Relaxed structures: Ti5In11

In Ti5In11, every Ti atom was replaced by Nb, Hf or Ta. Each began in the structure of Ti5In11, and the atoms and the lattice relaxed within its symmetry.

Ti5In11 (P4mm), relaxed in r2SCAN (VASP):
{"group": "P4mm", "cell": {"a": 4.251, "c": 18.151}, "sites": [["In", "1a", 0, 0, 0.7335], ["In", "1b", 0.5, 0.5, 0.2484], ["In", "1b", 0.5, 0.5, 0.9936], ["In", "2c", 0, 0.5, 0.1212], ["In", "2c", 0, 0.5, 0.3756], ["In", "2c", 0, 0.5, 0.606], ["In", "2c", 0, 0.5, 0.8645], ["Ti", "1a", 0, 0, 0.001], ["Ti", "1a", 0, 0, 0.2445], ["Ti", "1a", 0, 0, 0.4854], ["Ti", "1b", 0.5, 0.5, 0.4952], ["Ti", "1b", 0.5, 0.5, 0.7327]]}

Nb5In11 (P4mm), relaxed in PBEsol (VASP):
{"group": "P4mm", "cell": {"a": 4.157, "c": 18.544}, "sites": [["In", "1a", 0, 0, 0.7358], ["In", "1b", 0.5, 0.5, 0.2469], ["In", "1b", 0.5, 0.5, 0.9934], ["In", "2c", 0, 0.5, 0.1184], ["In", "2c", 0, 0.5, 0.3733], ["In", "2c", 0, 0.5, 0.6102], ["In", "2c", 0, 0.5, 0.8652], ["Nb", "1a", 0, 0, 0.2413], ["Nb", "1a", 0, 0, 0.4925], ["Nb", "1a", 0, 0, 0.9935], ["Nb", "1b", 0.5, 0.5, 0.4909], ["Nb", "1b", 0.5, 0.5, 0.7403]]}

Hf5In11 (P4mm), relaxed in PBEsol (VASP):
{"group": "P4mm", "cell": {"a": 4.303, "c": 18.441}, "sites": [["Hf", "1a", 0, 0, 0.2428], ["Hf", "1a", 0, 0, 0.4853], ["Hf", "1a", 0, 0, 0.9997], ["Hf", "1b", 0.5, 0.5, 0.4957], ["Hf", "1b", 0.5, 0.5, 0.7349], ["In", "1a", 0, 0, 0.7367], ["In", "1b", 0.5, 0.5, 0.2454], ["In", "1b", 0.5, 0.5, 0.9938], ["In", "2c", 0, 0.5, 0.1199], ["In", "2c", 0, 0.5, 0.3709], ["In", "2c", 0, 0.5, 0.6105], ["In", "2c", 0, 0.5, 0.8659]]}

Ta5In11 (P4mm), relaxed in PBEsol (VASP):
{"group": "P4mm", "cell": {"a": 4.156, "c": 18.577}, "sites": [["In", "1a", 0, 0, 0.7362], ["In", "1b", 0.5, 0.5, 0.2461], ["In", "1b", 0.5, 0.5, 0.9942], ["In", "2c", 0, 0.5, 0.1184], ["In", "2c", 0, 0.5, 0.3731], ["In", "2c", 0, 0.5, 0.6107], ["In", "2c", 0, 0.5, 0.865], ["Ta", "1a", 0, 0, 0.2435], ["Ta", "1a", 0, 0, 0.4927], ["Ta", "1a", 0, 0, 0.9902], ["Ta", "1b", 0.5, 0.5, 0.4911], ["Ta", "1b", 0.5, 0.5, 0.7403]]}

Hf5In11 (P4mm), held on the lattice of Ti5In11, relaxed in r2SCAN (VASP):
{"group": "P4mm", "cell": {"a": 4.251, "c": 18.15}, "sites": [["Hf", "1a", 0, 0, 0.2425], ["Hf", "1a", 0, 0, 0.4849], ["Hf", "1a", 0, 0, 0.9995], ["Hf", "1b", 0.5, 0.5, 0.4958], ["Hf", "1b", 0.5, 0.5, 0.7359], ["In", "1a", 0, 0, 0.7371], ["In", "1b", 0.5, 0.5, 0.2449], ["In", "1b", 0.5, 0.5, 0.9936], ["In", "2c", 0, 0.5, 0.1198], ["In", "2c", 0, 0.5, 0.3702], ["In", "2c", 0, 0.5, 0.6112], ["In", "2c", 0, 0.5, 0.8661]]}

Hf5In11 (P4mm), held on the lattice of Ti5In11, relaxed in PBEsol (VASP):
{"group": "P4mm", "cell": {"a": 4.215, "c": 17.979}, "sites": [["Hf", "1a", 0, 0, 0.2424], ["Hf", "1a", 0, 0, 0.4854], ["Hf", "1a", 0, 0, 0.9992], ["Hf", "1b", 0.5, 0.5, 0.4956], ["Hf", "1b", 0.5, 0.5, 0.736], ["In", "1a", 0, 0, 0.7374], ["In", "1b", 0.5, 0.5, 0.2449], ["In", "1b", 0.5, 0.5, 0.9933], ["In", "2c", 0, 0.5, 0.1196], ["In", "2c", 0, 0.5, 0.3701], ["In", "2c", 0, 0.5, 0.6114], ["In", "2c", 0, 0.5, 0.8661]]}
